Computed properties of FeTe2 (P63/mmc)

This crystal was modelled from FeTe2 (Pnnm) by relaxing it anew from the trigonal prismatic (2H) structure.

Method
rev-vdW-DF2: plane-wave DFT (VASP), gave the structure
SCAN: meta-GGA DFT (VASP), at the rev-vdW-DF2 geometry
revPBE: plane-wave DFT (GPAW), at the rev-vdW-DF2 geometry

Computing times, on virtual CPUs of a shared server
Method | k-points | One run
rev-vdW-DF2 (VASP) | 13×13×3 | not given
revPBE (GPAW) | 13×13×3 | 3.5 min on 2 CPUs
SCAN (VASP) | 13×13×3 | not given
One run is the wall time to compute the 6-atom cell from scratch, at fixed geometry with those k-points, plus any analysis of its bands, orbitals and charges, which differs between methods.

The density of states is a broadened average over interpolated bands, and can be 20% or more from the value at the Fermi level itself. The spins were started parallel, and another order may lie lower.

Properties
Method | Formation energy (eV/atom) | Spin moment per atom (μB) | Volume per atom (Å³) | Density of states at E_F (states/eV per atom)
rev-vdW-DF2 | −0.041 | 0.53 | 23.56 | 0.83
SCAN | n/a | 0.71 | n/a | 0.36
revPBE | n/a | 0.59 | n/a | 0.70

It has no band gap in rev-vdW-DF2, and the states at the Fermi level are mainly Fe d.

Experiment
A sample of this composition has been made, with a cell that fits Pa-3 (quoted by Gudelli et al., 2014).

Stability
In rev-vdW-DF2 another structure, of space group Pnnm, lies 181 meV/atom lower.

Structure
data_FeTe2
_symmetry_space_group_name_H-M 'P63/mmc'
_symmetry_Int_Tables_number 194
_cell_length_a 3.592
_cell_length_b 3.592
_cell_length_c 12.651
_cell_angle_alpha 90
_cell_angle_beta 90
_cell_angle_gamma 120
loop_
_atom_site_label
_atom_site_fract_x
_atom_site_fract_y
_atom_site_fract_z
Fe1 0.3333 0.6667 0.25
Te1 0.6667 0.3333 0.1252